Relaxed structures: MnAl11Au

A second Au atom was put on Al sites at different distances from the first, in Au-doped MnAl12. All runs used one cell of 13 atoms, in which the atoms and the lattice relaxed.

MnAl11Au (Cm), relaxed in r2SCAN:
{"group": "Cm", "cell": {"a": 10.413, "b": 7.405, "c": 7.378, "beta": 133.95}, "sites": [["Al", "2a", 0.1937, 0.5, 0.8712], ["Al", "2a", 0.3034, 0, 0.1159], ["Al", "2a", 0.3055, 0, 0.4937], ["Al", "4b", 0.1854, 0.3029, 0.1846], ["Al", "4b", 0.3145, 0.2019, 0.8144], ["Al", "4b", 0.4993, 0.3153, 0.3055], ["Al", "4b", 0.4993, 0.3171, 0.698], ["Au", "2a", 0.1868, 0.5, 0.4915], ["Mn", "2a", 0.0137, 0, 0.0228]]}

MnAl11Au (Cm), relaxed in PBEsol:
{"group": "Cm", "cell": {"a": 10.405, "b": 7.416, "c": 7.379, "beta": 134.04}, "sites": [["Al", "2a", 0.1922, 0.5, 0.8675], ["Al", "2a", 0.3059, 0, 0.1193], ["Al", "2a", 0.3065, 0, 0.4934], ["Al", "4b", 0.1842, 0.3047, 0.1836], ["Al", "4b", 0.3155, 0.2012, 0.8153], ["Al", "4b", 0.4988, 0.3185, 0.697], ["Al", "4b", 0.4994, 0.3163, 0.3064], ["Au", "2a", 0.1849, 0.5, 0.4919], ["Mn", "2a", 0.0148, 0, 0.0235]]}

MnAl10Au2 (P1), close pair, spin-polarized, relaxed in r2SCAN:
13
Lattice="-3.7042 3.7766 3.7042 3.74 -3.842 3.8068 3.6548 3.7885 -3.7695" pbc="T T T"
Al 2.337 3.765 -1.438
Al 2.249 1.4 -0.023
Au 5.029 1.308 0.075
Al -0.015 2.248 1.373
Al 2.262 3.765 1.441
Al -0.002 5.302 1.393
Au 1.462 0.086 2.3
Al 3.673 -1.537 2.417
Al 3.72 1.407 2.382
Mn 3.733 3.668 3.637
Al -1.426 2.343 3.735
Al 1.402 2.38 3.763
Al 1.409 -0.072 5.136

MnAl10Au2 (P1), close pair, spin-polarized, relaxed in PBEsol:
13
Lattice="-3.6732 3.7729 3.693 3.6925 -3.8355 3.7763 3.6151 3.7728 -3.7551" pbc="T T T"
Al 2.314 3.761 -1.448
Al 2.204 1.358 -0.036
Au 4.938 1.275 0.078
Al -0.005 2.187 1.326
Al 2.238 3.752 1.448
Al 0.009 5.347 1.358
Au 1.393 0.081 2.35
Al 3.611 -1.555 2.407
Al 3.654 1.416 2.381
Al -1.416 2.376 3.711
Al 1.401 2.403 3.743
Al 1.393 -0.071 5.123
Mn 0.09 -0.132 7.313

MnAl10Au2 (C2/m), far pair, spin-polarized, relaxed in r2SCAN:
{"group": "C2/m", "cell": {"a": 10.502, "b": 7.522, "c": 7.334, "beta": 133.76}, "sites": [["Al", "4i", 0.1843, 0.5, 0.8617], ["Al", "8j", 0.0028, 0.1838, 0.697], ["Al", "8j", 0.1883, 0.2993, 0.187], ["Au", "4i", 0.1867, 0.5, 0.483], ["Mn", "2a", 0, 0, 0]]}

MnAl10Au2 (C2/m), far pair, spin-polarized, relaxed in PBEsol:
{"group": "C2/m", "cell": {"a": 10.396, "b": 7.548, "c": 7.2, "beta": 133.56}, "sites": [["Al", "4i", 0.1895, 0.5, 0.0156], ["Al", "8j", 0.0048, 0.1775, 0.811], ["Al", "8j", 0.1856, 0.292, 0.6816], ["Au", "4i", 0.1706, 0.5, 0.3747], ["Mn", "2c", 0, 0, 0.5]]}
